Cubic Cd3SnSe4 from first principles

This crystal was built from CdSe (Fm-3m) by replacing 25% of the Cd by Sn in an ordered pattern.

Method
r2SCAN: meta-GGA DFT (VASP), gave the structure
PBEsol: plane-wave DFT (VASP), relaxed for itself
PET-OMAD-S: machine-learned potential, relaxed for itself

Computing times, on virtual CPUs of a shared Intel Xeon server
Method | k-points | One run
r2SCAN (VASP) | 7×7×7 | 1.9 min on 1 CPU
PBEsol (VASP) | 7×7×7 | 94 s on 1 CPU
LAK (VASP) | 7×7×7 | 2.3 min on 2 CPUs
MS-PBEl (VASP) | 7×7×7 | 2 min on 1 CPU
HSE06 (VASP) | 6×6×6 | 7.6 min on 16 CPUs
PET-OMAD-S | n/a | under 1 s on 1 CPU
One run is the wall time to compute the 8-atom cell from scratch, at fixed geometry with those k-points, plus any analysis of its bands, orbitals and charges, which differs between methods. HSE06 (VASP) takes its exact exchange from every second k-point along each axis.

The thermal expansion is from quasi-harmonic theory to first order, for the perfect crystal. Against 74 measured crystals, r2SCAN's mean coefficient was typically 10% off, and one time in ten 30% or more. PBEsol's was no worse, at 9% and 21%. The phonons were computed in supercells, with k-meshes of their own and a smearing of 0.3 eV. The learned potential's expansion is only a rough guide: typically 10% off PBEsol's, and at times a third or more. A metal's electrons add a small part, which the learned potential leaves out. The heat capacity is that of harmonic phonons and any free electrons at the static lattice, with the work of expansion. Against 65 measured crystals, the heat capacity in r2SCAN or PBEsol was typically 1.5% off, and one time in ten 5% or more.

Structure
The crystal is cubic, Pm-3m (No. 221), with a = 5.761 Å. Its sites are Se 1b (1/2, 1/2, 1/2), 3d (0, 0, 1/2); Sn 1a (0, 0, 0); Cd 3c (0, 1/2, 1/2).

Properties
Property | r2SCAN | PBEsol | PET-OMAD-S
Formation energy (eV/atom) | −0.584 | −0.470 | −0.467
Volume per atom (Å³) | 23.89 | 23.19 | 23.17
Mean linear thermal expansion coefficient at 300 K (10⁻⁶/K) | 20.2 | 19.2 | 17.3
Heat capacity at constant pressure at 300 K (J/(K·mol of atoms)) | 25.6 | 25.5 | 25.1

It has no band gap in r2SCAN, and the states at the Fermi level are mainly Se p, Sn s and Cd s. It has none in HSE06 either.

Stability
At 0 K, r2SCAN finds no imaginary vibration at the zone centre.